Crystal record: Zr3Pd5 (P4/mmm)

This crystal was modelled from Ti3Pd5 (P4/mmm) by replacing Ti by Zr.

We optimised the atoms and lattice with plane-wave r2SCAN in VASP, keeping the symmetry. For comparison we relaxed it with PBEsol (VASP) and the machine-learned potential PET-OMAD-S.

Computing times, on virtual CPUs of a shared Intel Xeon server
Method | k-points | One run
r2SCAN (VASP) | 12×12×4 | 3.8 min on 2 CPUs
PBEsol (VASP) | 12×12×4 | 3.5 min on 1 CPU
PET-OMAD-S | n/a | under 1 s on 1 CPU
One run is the wall time to compute the 8-atom cell from scratch, at fixed geometry with those k-points, plus any analysis of its bands, orbitals and charges, which differs between methods.

The density of states is a broadened average over interpolated bands, and can be 20% or more from the value at the Fermi level itself.

Property | r2SCAN | PBEsol | PET-OMAD-S
Formation energy (eV/atom) | −0.778 | −0.752 | −0.752
Volume per atom (Å³) | 17.59 | 17.13 | 17.12
Bulk modulus (GPa) | 160 | 167 | 149
Density of states at E_F (states/eV per atom) | 0.48 | 0.52 | n/a
Shear modulus (GPa) | 50 | 49 | 40
Debye temperature from elasticity (K) | 295 | 293 | 265
Highest phonon at Γ (cm⁻¹) | n/a | 220 | 202

It has no band gap in r2SCAN, and the states at the Fermi level are mainly Zr d, Pd d and Pd p. The force field EAM has no result, as it relaxes the crystal to another structure.

At 0 K, PBEsol finds no imaginary vibration at the zone centre, though PET-OMAD-S finds it unstable, with imaginary vibration in a supercell of 32 atoms (down to 30i cm⁻¹).

The crystal is tetragonal (P4/mmm). Its primitive cell in POSCAR format:
Zr3Pd5
1.0
3.4629 0 0
0 3.4629 0
0 0 11.7318
Zr Pd
3 5
Direct
0 0 0
0.5 0.5 0.3601
0.5 0.5 0.6399
0 0 0.5
0 0 0.2517
0 0 0.7483
0.5 0.5 0.1211
0.5 0.5 0.8789